Relaxed structures: VAl3

In VAl3, one Al atom in 27 (site 1 of 2) was replaced by Mg, Ag or Bi. All runs used one cell of 36 atoms, in which the atoms and the lattice relaxed.

Mg substituting for Al (site 1 of 2) in VAl3 (I4/mmm), 1 in 27, relaxed in r2SCAN:
{"group": "I4/mmm", "cell": {"a": 11.27, "c": 8.256}, "sites": [["Al", "4d", 0, 0.5, 0.25], ["Al", "8h", 0.1661, 0.1661, 0.5], ["Al", "8i", 0, 0.3323, 0], ["Al", "16k", 0.1667, 0.3333, 0.25], ["Al", "16n", 0, 0.1676, 0.25], ["Mg", "2a", 0, 0, 0], ["V", "2b", 0, 0, 0.5], ["V", "8h", 0.1707, 0.1707, 0], ["V", "8j", 0, 0.3337, 0.5]]}

Mg substituting for Al (site 1 of 2) in VAl3 (I4/mmm), 1 in 27, relaxed in PBEsol:
{"group": "I4/mmm", "cell": {"a": 11.251, "c": 8.259}, "sites": [["Al", "4d", 0, 0.5, 0.25], ["Al", "8h", 0.166, 0.166, 0], ["Al", "8j", 0, 0.3323, 0.5], ["Al", "16k", 0.1667, 0.3333, 0.25], ["Al", "16n", 0, 0.1675, 0.2502], ["Mg", "2b", 0, 0, 0.5], ["V", "2a", 0, 0, 0], ["V", "8h", 0.1708, 0.1708, 0.5], ["V", "8i", 0, 0.3337, 0]]}

Mg substituting for Al (site 1 of 2) in VAl3 (I4/mmm), 1 in 27, relaxed in HSE06:
{"group": "I4/mmm", "cell": {"a": 11.237, "c": 8.266}, "sites": [["Al", "4d", 0, 0.5, 0.25], ["Al", "8h", 0.1662, 0.1662, 0], ["Al", "8j", 0, 0.3322, 0.5], ["Al", "16k", 0.1667, 0.3333, 0.25], ["Al", "16n", 0, 0.1675, 0.2501], ["Mg", "2b", 0, 0, 0.5], ["V", "2a", 0, 0, 0], ["V", "8h", 0.1708, 0.1708, 0.5], ["V", "8i", 0, 0.3336, 0]]}

Mg substituting for Al (site 1 of 2) in VAl3 (I4/mmm), 1 in 27, relaxed in HISS:
{"group": "I4/mmm", "cell": {"a": 11.184, "c": 8.241}, "sites": [["Al", "4d", 0, 0.5, 0.25], ["Al", "8h", 0.1663, 0.1663, 0], ["Al", "8j", 0, 0.3321, 0.5], ["Al", "16k", 0.1667, 0.3333, 0.25], ["Al", "16n", 0, 0.1676, 0.2499], ["Mg", "2b", 0, 0, 0.5], ["V", "2a", 0, 0, 0], ["V", "8h", 0.1708, 0.1708, 0.5], ["V", "8i", 0, 0.3336, 0]]}

Ag substituting for Al (site 1 of 2) in VAl3 (I4/mmm), 1 in 27, relaxed in r2SCAN:
{"group": "I4/mmm", "cell": {"a": 11.271, "c": 8.247}, "sites": [["Ag", "2a", 0, 0, 0], ["Al", "4d", 0, 0.5, 0.25], ["Al", "8h", 0.1646, 0.1646, 0.5], ["Al", "8i", 0, 0.3326, 0], ["Al", "16k", 0.1667, 0.3333, 0.25], ["Al", "16n", 0, 0.1667, 0.2466], ["V", "2b", 0, 0, 0.5], ["V", "8h", 0.1726, 0.1726, 0], ["V", "8j", 0, 0.3339, 0.5]]}

Ag substituting for Al (site 1 of 2) in VAl3 (I4/mmm), 1 in 27, relaxed in PBEsol:
{"group": "I4/mmm", "cell": {"a": 11.25, "c": 8.248}, "sites": [["Ag", "2b", 0, 0, 0.5], ["Al", "4d", 0, 0.5, 0.25], ["Al", "8h", 0.1644, 0.1644, 0], ["Al", "8j", 0, 0.3327, 0.5], ["Al", "16k", 0.1667, 0.3333, 0.25], ["Al", "16n", 0, 0.1665, 0.2541], ["V", "2a", 0, 0, 0], ["V", "8h", 0.1727, 0.1727, 0.5], ["V", "8i", 0, 0.334, 0]]}

Ag substituting for Al (site 1 of 2) in VAl3 (I4/mmm), 1 in 27, relaxed in HSE06:
{"group": "I4/mmm", "cell": {"a": 11.241, "c": 8.258}, "sites": [["Ag", "2b", 0, 0, 0.5], ["Al", "4d", 0, 0.5, 0.25], ["Al", "8h", 0.1646, 0.1646, 0], ["Al", "8j", 0, 0.3326, 0.5], ["Al", "16k", 0.1668, 0.3332, 0.25], ["Al", "16n", 0, 0.1668, 0.2534], ["V", "2a", 0, 0, 0], ["V", "8h", 0.1729, 0.1729, 0.5], ["V", "8i", 0, 0.3339, 0]]}

Ag substituting for Al (site 1 of 2) in VAl3 (I4/mmm), 1 in 27, relaxed in HISS:
{"group": "I4/mmm", "cell": {"a": 11.189, "c": 8.238}, "sites": [["Ag", "2a", 0, 0, 0], ["Al", "4d", 0, 0.5, 0.25], ["Al", "8h", 0.1648, 0.1648, 0.5], ["Al", "8i", 0, 0.3324, 0], ["Al", "16k", 0.1668, 0.3332, 0.25], ["Al", "16n", 0, 0.1669, 0.247], ["V", "2b", 0, 0, 0.5], ["V", "8h", 0.1729, 0.1729, 0], ["V", "8j", 0, 0.3339, 0.5]]}

Bi substituting for Al (site 1 of 2) in VAl3 (I4/mmm), 1 in 27, relaxed in r2SCAN:
{"group": "I4/mmm", "cell": {"a": 11.328, "c": 8.306}, "sites": [["Al", "4d", 0, 0.5, 0.25], ["Al", "8h", 0.1674, 0.1674, 0.5], ["Al", "8i", 0, 0.3336, 0], ["Al", "16k", 0.1668, 0.3332, 0.25], ["Al", "16n", 0, 0.1712, 0.2601], ["Bi", "2a", 0, 0, 0], ["V", "2b", 0, 0, 0.5], ["V", "8h", 0.1694, 0.1694, 0], ["V", "8j", 0, 0.3338, 0.5]]}

Bi substituting for Al (site 1 of 2) in VAl3 (I4/mmm), 1 in 27, relaxed in PBEsol:
{"group": "I4/mmm", "cell": {"a": 11.305, "c": 8.315}, "sites": [["Al", "4d", 0, 0.5, 0.25], ["Al", "8h", 0.1674, 0.1674, 0.5], ["Al", "8i", 0, 0.3334, 0], ["Al", "16k", 0.1668, 0.3332, 0.25], ["Al", "16n", 0, 0.1711, 0.2599], ["Bi", "2a", 0, 0, 0], ["V", "2b", 0, 0, 0.5], ["V", "8h", 0.1697, 0.1697, 0], ["V", "8j", 0, 0.3338, 0.5]]}

Bi substituting for Al (site 1 of 2) in VAl3 (I4/mmm), 1 in 27, relaxed in HSE06:
{"group": "I4/mmm", "cell": {"a": 11.302, "c": 8.299}, "sites": [["Al", "4d", 0, 0.5, 0.25], ["Al", "8h", 0.1676, 0.1676, 0], ["Al", "8j", 0, 0.3338, 0.5], ["Al", "16k", 0.1667, 0.3333, 0.25], ["Al", "16n", 0, 0.1711, 0.2397], ["Bi", "2b", 0, 0, 0.5], ["V", "2a", 0, 0, 0], ["V", "8h", 0.1688, 0.1688, 0.5], ["V", "8i", 0, 0.3336, 0]]}

Bi substituting for Al (site 1 of 2) in VAl3 (I4/mmm), 1 in 27, relaxed in HISS:
{"group": "I4/mmm", "cell": {"a": 11.262, "c": 8.247}, "sites": [["Al", "4d", 0, 0.5, 0.25], ["Al", "8h", 0.1676, 0.1676, 0], ["Al", "8j", 0, 0.3338, 0.5], ["Al", "16k", 0.1667, 0.3333, 0.25], ["Al", "16n", 0, 0.1711, 0.2397], ["Bi", "2b", 0, 0, 0.5], ["V", "2a", 0, 0, 0], ["V", "8h", 0.1686, 0.1686, 0.5], ["V", "8i", 0, 0.3337, 0]]}
